Relaxed structures: Na2Ti6O13

In Na2Ti6O13, one Na atom in 4 was replaced by Cd or Pb. All runs used one cell of 42 atoms, in which the atoms and the lattice relaxed.

Na2Ti6O13 (C2/m), relaxed in r2SCAN+rVV10:
{"group": "C2/m", "cell": {"a": 15.027, "b": 3.72, "c": 9.184, "beta": 98.82}, "sites": [["Na", "4i", 0.0387, 0.5, 0.7337], ["O", "2a", 0, 0, 0], ["O", "4i", 0.0689, 0, 0.2922], ["O", "4i", 0.1254, 0, 0.6148], ["O", "4i", 0.1441, 0.5, 0.1189], ["O", "4i", 0.1629, 0, 0.9136], ["O", "4i", 0.2024, 0.5, 0.4293], ["O", "4i", 0.2408, 0, 0.2473], ["Ti", "4i", 0.1147, 0, 0.0963], ["Ti", "4i", 0.1649, 0, 0.4359], ["Ti", "4i", 0.227, 0, 0.7692]]}

Na2Ti6O13 (started in C2/m), relaxed in B3LYP:
{"group": "P-1", "cell": {"a": 3.731, "b": 7.842, "c": 9.266, "alpha": 81.2, "beta": 90.0, "gamma": 76.24}, "sites": [["Na", "2i", 0.4641, 0.072, 0.276], ["O", "1a", 0, 0, 0], ["O", "2i", 0.0711, 0.8578, 0.292], ["O", "2i", 0.127, 0.746, 0.6129], ["O", "2i", 0.1618, 0.6764, 0.911], ["O", "2i", 0.2406, 0.5187, 0.2443], ["O", "2i", 0.2973, 0.4054, 0.5713], ["O", "2i", 0.3553, 0.2893, 0.8835], ["Ti", "2i", 0.1143, 0.7714, 0.0937], ["Ti", "2i", 0.1657, 0.6686, 0.4352], ["Ti", "2i", 0.2263, 0.5475, 0.7706]]}

Na2Ti6O13 (C2/m), relaxed in HSE06:
{"group": "C2/m", "cell": {"a": 15.116, "b": 3.72, "c": 9.166, "beta": 99.11}, "sites": [["Na", "4i", 0.0377, 0.5, 0.7313], ["O", "2a", 0, 0, 0], ["O", "4i", 0.0711, 0, 0.2916], ["O", "4i", 0.1273, 0, 0.6135], ["O", "4i", 0.1445, 0.5, 0.1171], ["O", "4i", 0.1625, 0, 0.9119], ["O", "4i", 0.203, 0.5, 0.4288], ["O", "4i", 0.2403, 0, 0.2451], ["Ti", "4i", 0.1146, 0, 0.095], ["Ti", "4i", 0.1663, 0, 0.4354], ["Ti", "4i", 0.2273, 0, 0.7706]]}

Cd substituting for Na in Na2Ti6O13 (C2/m), 1 in 4, spin-polarized, relaxed in r2SCAN:
42
Lattice="0.0097 -7.4505 0.0009 -7.4831 -1.8528 0.004 1.4292 -3.7257 -9.1517" pbc="T T T"
O 1.422 -11.029 -9.139
O -1.15 -11.155 -8.352
Ti -4.439 -9.306 -8.319
O -1.11 -7.457 -8.325
Ti -4.443 -5.597 -8.31
O -4.013 -7.454 -8.117
O -4.113 -11.167 -7.976
Na 0.599 -9.325 -7.221
Ti -2.296 -7.436 -7.027
Ti -2.321 -3.731 -7.039
O -2.841 -5.588 -6.896
O -2.765 -9.304 -6.849
O -5.493 -9.159 -6.446
O -5.522 -5.747 -6.445
Cd 0.513 -5.593 -6.214
O -0.945 -7.248 -5.601
O -0.973 -3.902 -5.609
Ti -4.186 -9.303 -5.177
O -3.609 -7.444 -5.223
Ti -4.219 -5.592 -5.164
O -3.669 -3.725 -5.241
O -2.353 -9.31 -3.969
Ti -1.826 -7.429 -3.956
Ti -1.837 -3.735 -3.962
O -2.444 -5.58 -3.904
O -5.026 -9.316 -3.56
O -5.075 -5.585 -3.562
O -0.59 -7.43 -2.675
Na -6.536 -3.711 -2.672
O -0.607 -3.727 -2.683
O -3.232 -7.453 -2.301
O -3.265 -3.715 -2.271
Ti -3.746 -9.305 -2.128
Na -6.548 -7.417 -2.071
Ti -3.754 -5.588 -2.139
O -2.014 -5.581 -1.093
O -1.976 -1.857 -1.085
Ti -1.586 -7.443 -0.86
Ti -1.595 -3.72 -0.854
O -4.928 -5.66 -0.826
O -4.931 -1.791 -0.823
O 0.002 -3.87 -0.001

Cd substituting for Na in Na2Ti6O13 (C2/m), 1 in 4, spin-polarized, relaxed in PBEsol (doubtful):
42
Lattice="0.0162 -7.4709 -0.0005 -7.4333 -1.8513 -0.0193 1.3952 -3.739 -9.1063" pbc="T T T"
O 1.396 -11.081 -9.086
O -1.207 -11.188 -8.362
Ti -4.415 -9.329 -8.301
O -1.173 -7.475 -8.338
Ti -4.421 -5.609 -8.296
O -4.076 -7.471 -8.054
O -4.163 -11.197 -7.92
Na 0.624 -9.36 -7.15
Ti -2.333 -7.453 -7.003
Ti -2.358 -3.741 -7.011
O -2.865 -5.6 -6.888
O -2.785 -9.329 -6.848
O -5.487 -9.189 -6.402
O -5.521 -5.759 -6.398
Cd 0.508 -5.611 -6.168
O -0.956 -7.254 -5.612
O -0.99 -3.916 -5.619
Ti -4.168 -9.327 -5.159
O -3.604 -7.464 -5.205
O -3.669 -3.734 -5.215
Ti -4.203 -5.607 -5.143
O -2.333 -9.332 -3.972
Ti -1.812 -7.446 -3.954
Ti -1.832 -3.741 -3.96
O -2.425 -5.593 -3.906
O -4.987 -9.343 -3.531
O -5.039 -5.606 -3.528
O -0.567 -7.444 -2.696
O -0.591 -3.736 -2.705
Na -6.51 -3.712 -2.648
O -3.196 -7.471 -2.293
O -3.23 -3.724 -2.264
Ti -3.68 -9.328 -2.14
Na -6.526 -7.423 -2.118
Ti -3.692 -5.602 -2.148
O -1.94 -5.595 -1.138
O -1.911 -1.86 -1.133
Ti -1.584 -7.464 -0.86
Ti -1.596 -3.727 -0.856
O -4.85 -5.663 -0.798
O -4.86 -1.802 -0.8
O 0.008 -3.862 0

Cd substituting for Na in Na2Ti6O13 (C2/m), 1 in 4, spin-polarized, relaxed in r2SCAN+rVV10:
42
Lattice="0.0081 -7.4379 0.0011 -7.4485 -1.8513 0.0011 1.4181 -3.719 -9.1309" pbc="T T T"
O 1.411 -11.002 -9.119
O -1.15 -11.139 -8.339
Ti -4.425 -9.292 -8.295
O -1.113 -7.442 -8.313
Ti -4.428 -5.587 -8.287
O -4.005 -7.441 -8.096
O -4.1 -11.149 -7.953
Na 0.577 -9.306 -7.196
Ti -2.291 -7.424 -7.01
Ti -2.311 -3.725 -7.021
O -2.828 -5.579 -6.872
O -2.755 -9.289 -6.829
O -5.482 -9.148 -6.436
O -5.509 -5.731 -6.437
Cd 0.504 -5.582 -6.213
O -0.934 -7.245 -5.592
O -0.959 -3.889 -5.599
Ti -4.178 -9.288 -5.164
O -3.601 -7.432 -5.213
Ti -4.208 -5.582 -5.153
O -3.657 -3.719 -5.226
O -2.346 -9.295 -3.961
Ti -1.825 -3.728 -3.955
Ti -1.814 -7.418 -3.95
O -2.431 -5.571 -3.902
O -5.021 -9.297 -3.55
O -5.067 -5.579 -3.554
O -0.576 -7.417 -2.671
Na -6.499 -3.707 -2.65
O -0.593 -3.723 -2.678
O -3.22 -7.44 -2.304
O -3.254 -3.71 -2.276
Ti -3.73 -9.289 -2.127
Na -6.511 -7.409 -2.076
Ti -3.74 -5.58 -2.139
O -2.006 -5.573 -1.097
O -1.963 -1.854 -1.09
Ti -1.579 -7.431 -0.866
Ti -1.588 -3.716 -0.857
O -4.905 -5.651 -0.82
O -4.905 -1.788 -0.817
O 0.001 -3.873 0.001

Cd substituting for Na in Na2Ti6O13 (C2/m), 1 in 4, spin-polarized, relaxed in B3LYP:
42
Lattice="0.06 -7.4538 0.0056 -7.5598 -1.8033 0.0032 1.4689 -3.7312 -9.2369" pbc="T T T"
O -1.102 -11.125 -8.404
Ti -4.446 -9.306 -8.425
O -1.042 -7.43 -8.384
Ti -4.467 -5.61 -8.365
O -3.964 -7.475 -8.2
O -4.065 -11.108 -8.066
Na 0.661 -9.436 -7.199
Ti -2.254 -7.416 -7.116
Ti -2.316 -3.711 -7.108
O -2.818 -5.571 -6.961
O -2.706 -9.282 -6.909
O -5.451 -9.172 -6.521
O -5.558 -5.757 -6.449
Cd 0.569 -5.638 -6.222
O -0.924 -7.218 -5.643
O -0.977 -3.85 -5.65
O -3.592 -7.425 -5.272
O -3.673 -3.715 -5.303
Ti -4.155 -9.294 -5.234
Ti -4.22 -5.581 -5.21
O -2.309 -9.29 -4.02
Ti -1.81 -7.403 -3.985
Ti -1.833 -3.702 -4.003
O -2.433 -5.548 -3.927
O -4.999 -9.335 -3.633
O -5.056 -5.548 -3.593
Na -6.601 -3.623 -2.77
O -0.582 -7.401 -2.709
O -0.621 -3.684 -2.692
O -3.236 -7.426 -2.33
O -3.268 -3.691 -2.265
Ti -3.771 -5.57 -2.15
Ti -3.763 -9.281 -2.136
Na -6.607 -7.395 -2.044
O -2.028 -5.541 -1.089
O -2.011 -1.83 -1.067
O -4.972 -5.646 -0.856
Ti -1.594 -3.674 -0.865
O -5.013 -1.776 -0.909
Ti -1.539 -7.403 -0.837
O -0.009 -7.243 -0.012
O 0.029 -3.817 -0.017

Cd substituting for Na in Na2Ti6O13 (C2/m), 1 in 4, spin-polarized, relaxed in HSE06:
42
Lattice="0.0554 -7.4332 0.0074 -7.4906 -1.8027 0.0037 1.4532 -3.7178 -9.1337" pbc="T T T"
O -1.11 -11.103 -8.325
Ti -4.406 -9.278 -8.305
O -1.039 -7.403 -8.297
Ti -4.433 -5.593 -8.254
O -3.932 -7.451 -8.101
O -4.041 -11.08 -7.958
Na 0.632 -9.383 -7.172
Ti -2.247 -7.395 -7.037
Ti -2.308 -3.704 -7.03
O -2.798 -5.556 -6.866
O -2.691 -9.258 -6.833
O -5.405 -9.135 -6.453
O -5.515 -5.752 -6.379
Cd 0.551 -5.619 -6.169
O -0.914 -7.2 -5.583
O -0.972 -3.844 -5.592
Ti -4.115 -9.267 -5.168
O -3.557 -7.407 -5.213
Ti -4.178 -5.567 -5.156
O -3.639 -3.703 -5.235
O -2.301 -9.264 -3.975
Ti -1.832 -3.695 -3.962
Ti -1.804 -7.384 -3.945
O -2.414 -5.537 -3.888
O -4.963 -9.3 -3.585
O -5.015 -5.538 -3.549
O -0.579 -7.388 -2.674
O -0.619 -3.676 -2.661
Na -6.525 -3.62 -2.694
O -3.205 -7.406 -2.306
O -3.238 -3.683 -2.252
Ti -3.717 -9.256 -2.109
Ti -3.732 -5.556 -2.125
Na -6.533 -7.393 -1.975
O -2.007 -5.526 -1.083
O -1.987 -1.827 -1.068
Ti -1.576 -3.667 -0.871
O -4.957 -1.775 -0.889
Ti -1.532 -7.384 -0.845
O -4.918 -5.63 -0.83
O -0.014 -7.197 -0.013
O 0.03 -3.82 -0.015

Pb substituting for Na in Na2Ti6O13 (C2/m), 1 in 4, spin-polarized, relaxed in PBEsol (doubtful):
42
Lattice="0.0002 -7.5106 -0.0001 -7.5016 -1.8774 -0.0027 1.4182 -3.7555 -9.0811" pbc="T T T"
O 1.403 -7.341 -9.041
O 1.4 -3.927 -9.033
O -1.213 -11.285 -8.322
Ti -4.433 -9.399 -8.262
O -1.209 -7.49 -8.318
Ti -4.431 -5.626 -8.261
O -4.188 -11.266 -7.969
O -4.161 -7.511 -7.943
Ti -2.371 -11.261 -6.979
Ti -2.376 -7.515 -6.975
Pb 0.558 -5.635 -7.032
O -2.843 -9.392 -6.861
O -2.846 -5.629 -6.854
Na 0.497 -9.389 -6.457
O -5.493 -9.362 -6.375
O -5.495 -5.66 -6.369
O -1.023 -7.513 -5.59
O -1.032 -3.752 -5.593
O -3.653 -7.511 -5.179
O -3.676 -3.754 -5.177
Ti -4.207 -9.388 -5.11
Ti -4.204 -5.633 -5.112
Ti -1.852 -7.511 -3.95
O -2.413 -9.388 -3.902
O -2.412 -5.633 -3.901
Ti -1.854 -3.755 -3.945
O -5.047 -9.359 -3.498
O -5.041 -5.66 -3.493
O -0.61 -7.498 -2.667
O -0.609 -3.766 -2.671
Na -6.546 -7.51 -2.604
O -3.243 -7.508 -2.234
Na -6.613 -3.754 -2.174
O -3.247 -3.758 -2.243
Ti -3.717 -9.388 -2.116
Ti -3.716 -5.634 -2.119
O -1.932 -5.632 -1.087
O -1.96 -1.878 -1.117
Ti -1.604 -7.507 -0.868
Ti -1.608 -3.758 -0.862
O -4.899 -5.625 -0.786
O -4.908 -1.887 -0.789

Pb substituting for Na in Na2Ti6O13 (C2/m), 1 in 4, spin-polarized, relaxed in r2SCAN+rVV10:
42
Lattice="0.0017 -7.4876 -0.0001 -7.5066 -1.8702 -0.003 1.4195 -3.7442 -9.1011" pbc="T T T"
O 1.403 -7.317 -9.066
O 1.4 -3.91 -9.058
O -1.194 -11.242 -8.326
Ti -4.457 -9.365 -8.279
O -1.193 -7.474 -8.321
Ti -4.453 -5.608 -8.276
O -4.153 -11.231 -8.007
O -4.128 -7.487 -7.98
Ti -2.358 -11.223 -6.999
Ti -2.361 -7.495 -6.992
Pb 0.521 -5.624 -6.987
O -2.835 -9.362 -6.862
O -2.831 -5.611 -6.861
Na 0.472 -9.364 -6.478
O -5.497 -9.344 -6.401
O -5.493 -5.632 -6.4
O -1.004 -7.49 -5.593
O -1.014 -3.737 -5.599
O -3.653 -7.488 -5.196
O -3.668 -3.743 -5.195
Ti -4.217 -9.361 -5.122
Ti -4.212 -5.614 -5.125
Ti -1.842 -7.487 -3.955
Ti -1.843 -3.742 -3.954
O -2.417 -9.359 -3.91
O -2.414 -5.615 -3.912
O -5.066 -9.335 -3.516
O -5.061 -5.64 -3.513
O -0.601 -7.478 -2.666
O -0.6 -3.752 -2.673
Na -6.524 -7.485 -2.57
O -3.251 -7.484 -2.253
O -3.255 -3.745 -2.262
Na -6.579 -3.745 -2.204
Ti -3.739 -9.359 -2.117
Ti -3.738 -5.615 -2.12
O -1.958 -5.615 -1.079
O -1.995 -1.87 -1.099
Ti -1.596 -7.484 -0.875
Ti -1.602 -3.745 -0.871
O -4.924 -5.608 -0.806
O -4.936 -1.879 -0.808
